Relaxed structures: Ti4AlSn

In Ti4AlSn, every Al atom was replaced by Si or Ga. Each began in the structure of Ti4AlSn, and the atoms and the lattice relaxed within its symmetry.

Ti4AlSn (C2/m), relaxed in PBEsol (our DFT code):
{"group": "C2/m", "cell": {"a": 9.816, "b": 3.083, "c": 7.279, "beta": 111.75}, "sites": [["Al", "2a", 0, 0, 0], ["Sn", "2c", 0, 0, 0.5], ["Ti", "4i", 0.1682, 0.5, 0.8397], ["Ti", "4i", 0.169, 0.5, 0.3287]]}

Ti4AlSn (C2/m), relaxed in rev-vdW-DF2 (VASP):
{"group": "C2/m", "cell": {"a": 9.875, "b": 3.091, "c": 7.336, "beta": 111.78}, "sites": [["Al", "2a", 0, 0, 0], ["Sn", "2c", 0, 0, 0.5], ["Ti", "4i", 0.1683, 0.5, 0.8403], ["Ti", "4i", 0.1691, 0.5, 0.3282]]}

Ti4AlSn (C2/m), relaxed in r2SCAN+SOC (our DFT code):
{"group": "C2/m", "cell": {"a": 9.906, "b": 3.103, "c": 7.328, "beta": 111.7}, "sites": [["Al", "2a", 0, 0, 0], ["Sn", "2c", 0, 0, 0.5], ["Ti", "4i", 0.1679, 0.5, 0.8398], ["Ti", "4i", 0.1686, 0.5, 0.3283]]}

Ti4AlSn (C2/m), relaxed in HSE06 (our DFT code):
{"group": "C2/m", "cell": {"a": 9.893, "b": 3.085, "c": 7.305, "beta": 111.66}, "sites": [["Al", "2a", 0, 0, 0], ["Sn", "2c", 0, 0, 0.5], ["Ti", "4i", 0.168, 0.5, 0.8403], ["Ti", "4i", 0.1691, 0.5, 0.3282]]}

Ti4AlSn (C2/m), relaxed in HSE12s (our DFT code):
{"group": "C2/m", "cell": {"a": 9.886, "b": 3.078, "c": 7.312, "beta": 111.7}, "sites": [["Al", "2a", 0, 0, 0], ["Sn", "2c", 0, 0, 0.5], ["Ti", "4i", 0.168, 0.5, 0.8403], ["Ti", "4i", 0.1692, 0.5, 0.3283]]}

Ti4AlSn (C2/m), relaxed in LDA (CP2K):
{"group": "C2/m", "cell": {"a": 9.698, "b": 3.047, "c": 7.223, "beta": 111.83}, "sites": [["Al", "2a", 0, 0, 0], ["Sn", "2c", 0, 0, 0.5], ["Ti", "4i", 0.1686, 0.5, 0.8403], ["Ti", "4i", 0.1689, 0.5, 0.3281]]}

Ti4SiSn (C2/m), relaxed in PBEsol (our DFT code):
{"group": "C2/m", "cell": {"a": 9.347, "b": 3.237, "c": 7.004, "beta": 111.82}, "sites": [["Si", "2a", 0, 0, 0], ["Sn", "2c", 0, 0, 0.5], ["Ti", "4i", 0.1642, 0.5, 0.8456], ["Ti", "4i", 0.1646, 0.5, 0.317]]}

Ti4SiSn (C2/m), relaxed in r2SCAN+SOC (our DFT code):
{"group": "C2/m", "cell": {"a": 9.453, "b": 3.233, "c": 7.101, "beta": 111.85}, "sites": [["Si", "2a", 0, 0, 0], ["Sn", "2c", 0, 0, 0.5], ["Ti", "4i", 0.1635, 0.5, 0.8458], ["Ti", "4i", 0.1648, 0.5, 0.3165]]}

Ti4SiSn (C2/m), relaxed in HSE06 (our DFT code):
{"group": "C2/m", "cell": {"a": 9.441, "b": 3.2, "c": 7.102, "beta": 111.85}, "sites": [["Si", "2a", 0, 0, 0], ["Sn", "2c", 0, 0, 0.5], ["Ti", "4i", 0.1637, 0.5, 0.8459], ["Ti", "4i", 0.1657, 0.5, 0.3171]]}

Ti4SiSn (C2/m), relaxed in HSE12s (our DFT code):
{"group": "C2/m", "cell": {"a": 9.517, "b": 3.103, "c": 7.263, "beta": 112.15}, "sites": [["Si", "2a", 0, 0, 0], ["Sn", "2c", 0, 0, 0.5], ["Ti", "4i", 0.1636, 0.5, 0.846], ["Ti", "4i", 0.1666, 0.5, 0.3175]]}

Ti4GaSn (C2/m), relaxed in PBEsol (our DFT code):
{"group": "C2/m", "cell": {"a": 9.729, "b": 3.098, "c": 7.188, "beta": 111.58}, "sites": [["Ga", "2a", 0, 0, 0], ["Sn", "2c", 0, 0, 0.5], ["Ti", "4i", 0.1653, 0.5, 0.8424], ["Ti", "4i", 0.1684, 0.5, 0.324]]}

Ti4GaSn (C2/m), relaxed in rev-vdW-DF2 (VASP):
{"group": "C2/m", "cell": {"a": 9.799, "b": 3.111, "c": 7.234, "beta": 111.55}, "sites": [["Ga", "2a", 0, 0, 0], ["Sn", "2c", 0, 0, 0.5], ["Ti", "4i", 0.1655, 0.5, 0.8427], ["Ti", "4i", 0.1687, 0.5, 0.3239]]}

Ti4GaSn (C2/m), relaxed in r2SCAN+SOC (our DFT code):
{"group": "C2/m", "cell": {"a": 9.831, "b": 3.121, "c": 7.227, "beta": 111.48}, "sites": [["Ga", "2a", 0, 0, 0], ["Sn", "2c", 0, 0, 0.5], ["Ti", "4i", 0.1648, 0.5, 0.8424], ["Ti", "4i", 0.1683, 0.5, 0.3238]]}

Ti4GaSn (C2/m), relaxed in HSE06 (our DFT code):
{"group": "C2/m", "cell": {"a": 9.838, "b": 3.092, "c": 7.231, "beta": 111.49}, "sites": [["Ga", "2a", 0, 0, 0], ["Sn", "2c", 0, 0, 0.5], ["Ti", "4i", 0.1653, 0.5, 0.8424], ["Ti", "4i", 0.169, 0.5, 0.3246]]}

Ti4GaSn (C2/m), relaxed in HSE12s (our DFT code):
{"group": "C2/m", "cell": {"a": 9.84, "b": 3.086, "c": 7.231, "beta": 111.49}, "sites": [["Ga", "2a", 0, 0, 0], ["Sn", "2c", 0, 0, 0.5], ["Ti", "4i", 0.1653, 0.5, 0.8423], ["Ti", "4i", 0.1693, 0.5, 0.3248]]}

Ti4GaSn (C2/m), relaxed in LDA (CP2K):
{"group": "C2/m", "cell": {"a": 9.609, "b": 3.066, "c": 7.145, "beta": 111.7}, "sites": [["Ga", "2a", 0, 0, 0], ["Sn", "2c", 0, 0, 0.5], ["Ti", "4i", 0.1657, 0.5, 0.8427], ["Ti", "4i", 0.1681, 0.5, 0.3234]]}

Ti4SiSn (C2/m), held on the lattice of Ti4AlSn, relaxed in r2SCAN (our DFT code):
{"group": "C2/m", "cell": {"a": 9.908, "b": 3.103, "c": 7.326, "beta": 111.69}, "sites": [["Si", "2a", 0, 0, 0], ["Sn", "2c", 0, 0, 0.5], ["Ti", "4i", 0.1635, 0.5, 0.8456], ["Ti", "4i", 0.167, 0.5, 0.3179]]}

Ti4SiSn (C2/m), held on the lattice of Ti4AlSn, relaxed in PBEsol (our DFT code):
{"group": "C2/m", "cell": {"a": 9.816, "b": 3.083, "c": 7.279, "beta": 111.75}, "sites": [["Si", "2a", 0, 0, 0], ["Sn", "2c", 0, 0, 0.5], ["Ti", "4i", 0.1639, 0.5, 0.8458], ["Ti", "4i", 0.1671, 0.5, 0.3178]]}

Ti4SiSn (C2/m), held on the lattice of Ti4AlSn, relaxed in r2SCAN+SOC (our DFT code):
{"group": "C2/m", "cell": {"a": 9.906, "b": 3.103, "c": 7.329, "beta": 111.7}, "sites": [["Si", "2a", 0, 0, 0], ["Sn", "2c", 0, 0, 0.5], ["Ti", "4i", 0.1634, 0.5, 0.8455], ["Ti", "4i", 0.167, 0.5, 0.318]]}

Ti4SiSn (C2/m), held on the lattice of Ti4AlSn, relaxed in HSE06 (our DFT code):
{"group": "C2/m", "cell": {"a": 9.893, "b": 3.084, "c": 7.308, "beta": 111.67}, "sites": [["Si", "2a", 0, 0, 0], ["Sn", "2c", 0, 0, 0.5], ["Ti", "4i", 0.1643, 0.5, 0.846], ["Ti", "4i", 0.1686, 0.5, 0.3191]]}

Ti4SiSn (C2/m), held on the lattice of Ti4AlSn, relaxed in HSE12s (our DFT code):
{"group": "C2/m", "cell": {"a": 9.886, "b": 3.077, "c": 7.315, "beta": 111.71}, "sites": [["Si", "2a", 0, 0, 0], ["Sn", "2c", 0, 0, 0.5], ["Ti", "4i", 0.1639, 0.5, 0.8458], ["Ti", "4i", 0.1685, 0.5, 0.3192]]}
